Relaxed structures from a DFT study of As on Ge's site in GeO2 (P42/mnm)

They can include metastable forms and reference structures, such as a clean host or a free molecule. Learned potentials proposed many of the starting structures, and made any amorphous part.

A periodic cell (AsGe31O64, charge -1), relaxed in DD-RSH-CAM:
96
Lattice="0 8.8233 -5.7402 8.8233 0 -5.7402 -8.8233 0 -5.7402" pbc="T T T"
O 0.907 7.923 -15.616
Ge -4.404 8.822 -14.35
O -1.365 7.449 -14.338
Ge 0.008 8.822 -14.309
O 0.858 3.562 -12.919
O -0.847 5.256 -12.91
Ge -2.198 6.616 -12.914
Ge 2.222 6.609 -12.91
O -3.558 7.967 -12.91
O 0.862 7.968 -12.886
O 5.268 7.972 -12.92
O -1.334 3.035 -11.48
Ge -4.404 4.41 -11.48
Ge 0.006 4.401 -11.48
O -3.05 5.763 -11.48
O 1.369 5.755 -11.481
O -5.779 7.48 -11.48
O -1.352 7.462 -11.48
O 3.075 7.461 -11.48
As -8.814 8.822 -11.48
Ge -4.413 8.82 -11.48
Ge 0.008 8.822 -11.48
O -3.551 3.558 -10.051
O -5.256 5.263 -10.05
O -0.847 5.256 -10.05
Ge 2.222 6.608 -10.051
O -3.558 7.967 -10.05
O 0.862 7.968 -10.075
Ge -2.192 2.199 -10.023
Ge 2.244 2.234 -10.037
O 0.858 3.562 -10.041
O 5.27 3.56 -10.037
O 3.57 5.261 -10.037
Ge -6.615 6.622 -10.024
Ge -2.198 6.616 -10.047
Ge 6.596 6.587 -10.039
O 5.268 7.972 -10.041
O -0.891 0.899 -9.874
Ge 0.008 8.822 -8.651
O -3.084 1.373 -8.589
O 1.381 1.37 -8.598
O 5.74 1.374 -8.632
O -5.746 3.068 -8.62
O -1.367 3.091 -8.589
O 3.077 3.068 -8.601
O 7.456 3.091 -8.631
Ge -8.815 4.41 -8.611
Ge -4.403 4.41 -8.612
Ge 0.009 4.41 -8.61
Ge 4.42 4.411 -8.609
O -7.44 5.731 -8.589
O 1.384 5.731 -8.631
O -3.06 5.754 -8.619
O 5.764 5.753 -8.601
O -5.724 7.447 -8.589
O -1.365 7.45 -8.623
O 3.099 7.447 -8.631
O 0.908 7.923 -7.345
O -5.252 0.849 -7.179
O 3.575 0.854 -7.169
Ge -6.58 2.234 -7.183
Ge -2.206 2.213 -7.17
Ge 2.215 2.205 -7.175
Ge 6.632 2.199 -7.197
O -3.553 3.56 -7.184
O 0.864 3.565 -7.169
O 5.272 3.558 -7.17
O -5.254 5.261 -7.184
O -0.841 5.259 -7.179
O 3.568 5.263 -7.17
Ge -2.227 6.587 -7.181
Ge 2.208 6.622 -7.196
O -0.846 0.853 -7.146
Ge 4.431 0.001 -5.74
O 5.797 1.341 -5.74
O -3.058 1.359 -5.74
O 1.37 1.359 -5.74
O -7.36 1.452 -5.74
O -5.714 3.1 -5.74
O -1.353 3.066 -5.74
O 3.067 3.058 -5.74
Ge -4.404 4.41 -5.74
Ge 0.01 4.421 -5.74
O -3.094 5.719 -5.74
O 1.351 5.786 -5.74
O -1.445 7.369 -5.74
O -5.251 0.849 -4.301
O -0.845 0.853 -4.335
O 3.575 0.854 -4.311
Ge -2.205 2.213 -4.311
Ge 2.215 2.205 -4.306
O 0.863 3.565 -4.311
O -0.842 5.259 -4.301
Ge -4.404 -0.001 -2.87
O 1.381 1.371 -2.883
O -0.891 0.899 -1.606

A periodic cell (AsGe31O64, net moment 1 μB), relaxed in DD-RSH-CAM:
96
Lattice="0 8.8233 -5.7402 8.8233 0 -5.7402 -8.8233 0 -5.7402" pbc="T T T"
O 0.867 7.956 -15.726
O -1.362 7.464 -14.347
O 0.851 3.562 -12.92
O -0.852 5.262 -12.915
Ge -2.208 6.618 -12.914
Ge 2.209 6.615 -12.916
O -3.564 7.973 -12.914
O 0.851 7.972 -12.905
O 5.261 7.972 -12.92
O -1.353 3.051 -11.482
Ge 0.001 4.41 -11.482
O -3.058 5.766 -11.482
O 1.358 5.764 -11.481
O -5.774 7.473 -11.482
O -1.357 7.469 -11.482
O 3.059 7.465 -11.482
Ge 4.413 8.822 -11.482
O 0.852 7.972 -10.059
O -0.869 0.869 -9.986
Ge -2.217 2.217 -10.041
Ge 2.219 2.221 -10.042
O -3.563 3.563 -10.05
O 0.851 3.562 -10.044
O 5.261 3.563 -10.043
O -5.262 5.262 -10.05
O -0.852 5.262 -10.05
O 3.561 5.263 -10.043
Ge -6.608 6.609 -10.041
Ge -2.207 6.618 -10.05
Ge 2.209 6.615 -10.048
Ge 6.602 6.604 -10.042
O -3.563 7.973 -10.05
O 5.261 7.972 -10.044
Ge -0.001 0.001 -8.585
O -3.068 1.363 -8.606
O 1.36 1.362 -8.607
O 5.755 1.363 -8.617
O -5.763 3.062 -8.617
O -1.363 3.069 -8.606
O 3.06 3.062 -8.608
O 7.461 3.069 -8.618
Ge -4.413 4.413 -8.613
Ge -0.001 4.413 -8.612
Ge 4.411 4.413 -8.611
O -7.462 5.757 -8.607
O -3.062 5.763 -8.617
O 1.361 5.757 -8.617
O 5.762 5.764 -8.607
O -5.757 7.462 -8.606
O -1.362 7.464 -8.617
O 3.067 7.463 -8.617
O -5.263 0.854 -7.18
O -0.853 0.854 -7.165
O 3.562 0.852 -7.175
Ge -6.604 2.221 -7.182
Ge -2.211 2.211 -7.176
Ge 2.206 2.208 -7.174
Ge 6.607 2.217 -7.184
O -3.563 3.562 -7.181
O 0.85 3.563 -7.174
O 5.261 3.563 -7.174
O -5.263 5.263 -7.181
O -0.853 5.263 -7.18
O 3.561 5.263 -7.175
Ge -2.221 6.604 -7.183
Ge 2.215 6.609 -7.183
O 0.867 7.957 -7.238
Ge -4.415 0.004 -5.742
Ge -0.001 0.001 -5.742
O -7.438 1.387 -5.742
O -3.061 1.36 -5.741
O 1.355 1.357 -5.742
O 5.773 1.353 -5.742
O -5.753 3.073 -5.742
O -1.36 3.061 -5.742
O 3.057 3.059 -5.742
Ge -4.412 4.413 -5.742
Ge -0.003 4.415 -5.742
Ge 4.411 4.413 -5.743
O -3.072 5.753 -5.742
O 1.351 5.774 -5.742
O -1.387 7.438 -5.742
O -5.263 0.854 -4.305
O -0.853 0.854 -4.319
O 3.562 0.853 -4.31
Ge -2.211 2.211 -4.307
Ge 2.205 2.207 -4.31
O 0.851 3.564 -4.309
O -0.853 5.264 -4.305
Ge -4.413 0.001 -2.872
Ge -0.001 0.001 -2.9
Ge 4.411 0.001 -2.872
O 1.36 1.362 -2.877
Ge -0.001 4.413 -2.872
O -0.868 0.869 -1.498
As -0.001 0.002 -0.001
